Crystal record: NaAlPCl (P-6m2)

This crystal was built from AgAlPCl (P3m1; itself made from MnSe by substitution) by replacing Ag by Na.

rev-vdW-DF2: plane-wave DFT (VASP), gave the structure
LDA: plane-wave DFT (GPAW), relaxed for itself

Computing times, on virtual CPUs of a shared server
Method | k-points | One run
rev-vdW-DF2 (VASP) | 11×11×6 | not given
LDA (GPAW) | 11×11×6 | 89 s on 2 CPUs
One run is the wall time to compute the 4-atom cell from scratch, at fixed geometry with those k-points, plus any analysis of its bands, orbitals and charges, which differs between methods.

The cell's proportions changed by 68% as it relaxed. A machine-learned potential finds that this structure, once disturbed, distorts and gains at least 455 meV per atom. The density of states is a broadened average over interpolated bands, and can be 20% or more from the value at the Fermi level itself. The orbitals' densities at the program's own Fermi level add up to more than the rev-vdW-DF2 density of states. Two such values in three are over 10% too low, and some by half. The formation energy's elemental references include orthorhombic P. The Fermi velocity is from interpolated bands, which at times puts it 10 to 20% too low.

The crystal is hexagonal (P-6m2). Its primitive cell in POSCAR format:
NaAlPCl
1.0
4.9281 0 0
-2.464 4.2678 0
0 0 4.7419
Al P Cl Na
1 1 1 1
Direct
0 0 0.438
0 0 0.938
0.6667 0.3333 0.438
0.6667 0.3333 0.938

Property | rev-vdW-DF2 | LDA
Formation energy (eV/atom) | −0.363 | −0.377
Volume per atom (Å³) | 24.93 | 23.48
Density of states at E_F (states/eV per atom) | 0.53 | 0.42
Mean Fermi velocity (10⁵ m/s) | 1.8 | 2.0

It has no band gap in rev-vdW-DF2, and the states at the Fermi level are mainly P p.